Orthorhombic Pb2Sn2S3Te from first principles

The starting structure is that of PbSnSeTe (P4/mmm), with Se replaced by S and half of the Te replaced by S in one ordered arrangement.

Method
GPAW relaxed the cell in PBE, with GPAW's PBE PAW data sets, plane waves to 550 eV, Gaussian smearing of 0.1 eV. A copy was also relaxed with the machine-learned potential PET-OMat-S.

Computing times, on virtual CPUs of a shared server
Method | k-points | One run
PBE (GPAW) | 9×7×5 | 4.8 min on 2 CPUs
PET-OMat-S | n/a | under 1 s on 1 CPU
One run is the wall time to compute the 8-atom cell from scratch, at fixed geometry with those k-points, plus any analysis of its bands, orbitals and charges, which differs between methods.

A machine-learned potential finds that this structure, once disturbed, distorts and gains at least 33 meV per atom. The formation energy's elemental references include the S8 molecule.

Structure
The crystal is orthorhombic (Pmmm). Its primitive cell in extended XYZ format, in Å:
8
Lattice="4.2913 0 0 0 6.0946 0 0 0 8.6059" pbc="T T T"
S 0 3.047 6.423
S 0 3.047 2.183
S 2.146 0 4.303
Sn 2.146 3.047 0
Sn 2.146 3.047 4.303
Te 2.146 0 0
Pb 0 0 6.282
Pb 0 0 2.324

Stability
At 0 K, PET-OMat-S finds it unstable, with imaginary vibration at the zone centre (down to 111i cm⁻¹).

Properties
Method | Formation energy (eV/atom) | Volume per atom (Å³) | Bulk modulus (GPa)
PBE | −0.389 | 28.13 | n/a
PET-OMat-S | −0.400 | 28.23 | 46

It has no band gap in PBE.